Relaxed structures: YS

In YS, a fraction x of the Y atoms was replaced by Pb. Every composition used one cell of 8 atoms with 4 of these sites, and the atoms and the lattice relaxed.

YS (Fm-3m), relaxed in MS2 (VASP):
{"group": "Fm-3m", "cell": {"a": 5.508}, "sites": [["S", "4a", 0, 0, 0], ["Y", "4b", 0, 0, 0.5]]}

Y3PbS4 (Pm-3m), relaxed in LDA (Quantum ESPRESSO):
{"group": "Pm-3m", "cell": {"a": 5.527}, "sites": [["Pb", "1b", 0.5, 0.5, 0.5], ["S", "1a", 0, 0, 0], ["S", "3c", 0, 0.5, 0.5], ["Y", "3d", 0, 0, 0.5]]}

YPbS2 (P4/mmm), relaxed in PBEsol (VASP):
{"group": "P4/mmm", "cell": {"a": 4.022, "c": 5.711}, "sites": [["Pb", "1b", 0, 0, 0.5], ["S", "1a", 0, 0, 0], ["S", "1d", 0.5, 0.5, 0.5], ["Y", "1c", 0.5, 0.5, 0]]}

YPbS2 (P4/mmm), relaxed in LDA (Quantum ESPRESSO):
{"group": "P4/mmm", "cell": {"a": 3.985, "c": 5.655}, "sites": [["Pb", "1b", 0, 0, 0.5], ["S", "1a", 0, 0, 0], ["S", "1d", 0.5, 0.5, 0.5], ["Y", "1c", 0.5, 0.5, 0]]}

YPbS2 (P4/mmm), relaxed in MS2 (VASP):
{"group": "P4/mmm", "cell": {"a": 4.05, "c": 5.753}, "sites": [["Pb", "1b", 0, 0, 0.5], ["S", "1a", 0, 0, 0], ["S", "1d", 0.5, 0.5, 0.5], ["Y", "1c", 0.5, 0.5, 0]]}

YPb3S4 (Pm-3m), relaxed in LDA (Quantum ESPRESSO):
{"group": "Pm-3m", "cell": {"a": 5.758}, "sites": [["Pb", "3c", 0, 0.5, 0.5], ["S", "1b", 0.5, 0.5, 0.5], ["S", "3d", 0, 0, 0.5], ["Y", "1a", 0, 0, 0]]}

PbS (Fm-3m), relaxed in MS2 (VASP):
{"group": "Fm-3m", "cell": {"a": 5.927}, "sites": [["Pb", "4b", 0, 0, 0.5], ["S", "4a", 0, 0, 0]]}
